Crystal record: Sc2CuSe (Cmcm)

The starting structure is a calculated one from the Alexandria database (agm005755569).

Method
Our DFT code relaxed the cell in r2SCAN, with our DFT code's soft PAW datasets, plane waves to 500 eV, Gaussian smearing of 0.1 eV. That geometry also served for the hybrid HSE06 (our DFT code). A copy was also relaxed with PBEsol (our DFT code) and the machine-learned potential PET-OMAD-S.

Computing times, on virtual CPUs of a shared AMD EPYC server
Method | k-points | One run
r2SCAN (our DFT code) | 10×10×10 | 1.7 min on 2 CPUs
r2SCAN (VASP) | 10×10×10 | not given
PBEsol (our DFT code) | 10×10×10 | 1.9 min on 1 CPU
r2SCAN+SOC (our DFT code) | 10×10×10 | 2.7 min on 6 CPUs
TM (VASP) | 10×10×10 | not given
HSE06 (our DFT code) | 10×10×10 | 1.8 min on 16 CPUs
HISS (our DFT code) | 10×10×10 | 98 s on 16 CPUs
PET-OMAD-S | n/a | under 1 s on 1 CPU
One run is the wall time to compute the 8-atom cell from scratch, at fixed geometry with those k-points, plus any analysis of its bands, orbitals and charges, which differs between methods.

HSE06 tends to make a metal's bands too wide and its moments too large, so a GGA is often nearer to measurement. The density of states is a broadened average over interpolated bands, and can be 20% or more from the value at the Fermi level itself.

Structure
The crystal is orthorhombic (Cmcm). Its primitive cell in POSCAR format:
Sc2CuSe
1.0
-3.719 0 0
0 0 -3.8629
-1.8595 -10.6362 0
Sc Cu Se
4 2 2
Direct
0.0649 0.25 0.8702
0.9351 0.75 0.1298
0.3252 0.25 0.3495
0.6748 0.75 0.6505
0.4603 0.25 0.0794
0.5397 0.75 0.9206
0.1928 0.25 0.6144
0.8072 0.75 0.3856

Properties
Property | r2SCAN | HSE06 | PBEsol | PET-OMAD-S
Formation energy (eV/atom) | −1.053 | n/a | −0.965 | −0.963
Volume per atom (Å³) | 19.10 | n/a | 18.51 | 18.50
Bulk modulus (GPa) | n/a | n/a | 91 | 87
Density of states at E_F (states/eV per atom) | 0.57 | 0.42 | 0.64 | n/a
Shear modulus (GPa) | n/a | n/a | 42 | 39
Debye temperature from elasticity (K) | n/a | n/a | 356 | 346
Highest phonon at Γ (cm⁻¹) | n/a | n/a | 266 | 279

It has no band gap in r2SCAN, and the states at the Fermi level are mainly Sc d. It has none in HSE06 or HISS either.

Stability
At 0 K, PBEsol finds no imaginary vibration at the zone centre.